Relaxed structures: SnO2

Hydrostatic pressure was applied to SnO2. The atoms and the lattice relaxed at each pressure.

SnO2 (P42/mnm), relaxed in revPBE+D3 (SIESTA):
{"group": "P4_2/mnm", "cell": {"a": 4.848, "c": 3.28}, "sites": [["O", "4f", 0.1931, 0.8069, 0.5], ["Sn", "2a", 0, 0, 0]]}

SnO2 (P42/mnm), at 4 GPa, relaxed in PBEsol (VASP):
{"group": "P4_2/mnm", "cell": {"a": 4.733, "c": 3.205}, "sites": [["O", "4f", 0.1941, 0.8059, 0.5], ["Sn", "2a", 0, 0, 0]]}

SnO2 (P42/mnm), at 4 GPa, relaxed in revPBE+D3 (SIESTA):
{"group": "P4_2/mnm", "cell": {"a": 4.802, "c": 3.267}, "sites": [["O", "4f", 0.1935, 0.8065, 0.5], ["Sn", "2a", 0, 0, 0]]}

SnO2 (P42/mnm), at 8 GPa, relaxed in PBEsol (VASP):
{"group": "P4_2/mnm", "cell": {"a": 4.698, "c": 3.195}, "sites": [["O", "4f", 0.1943, 0.8057, 0.5], ["Sn", "2a", 0, 0, 0]]}

SnO2 (P42/mnm), at 8 GPa, relaxed in revPBE+D3 (SIESTA):
{"group": "P4_2/mnm", "cell": {"a": 4.76, "c": 3.255}, "sites": [["O", "4f", 0.1938, 0.8062, 0.5], ["Sn", "2a", 0, 0, 0]]}

SnO2 (P42/mnm), at 12 GPa, relaxed in PBEsol (VASP):
{"group": "P4_2/mnm", "cell": {"a": 4.665, "c": 3.185}, "sites": [["O", "4f", 0.1944, 0.8056, 0.5], ["Sn", "2a", 0, 0, 0]]}

SnO2 (P42/mnm), at 12 GPa, relaxed in revPBE+D3 (SIESTA):
{"group": "P4_2/mnm", "cell": {"a": 4.721, "c": 3.245}, "sites": [["O", "4f", 0.1939, 0.8061, 0.5], ["Sn", "2a", 0, 0, 0]]}
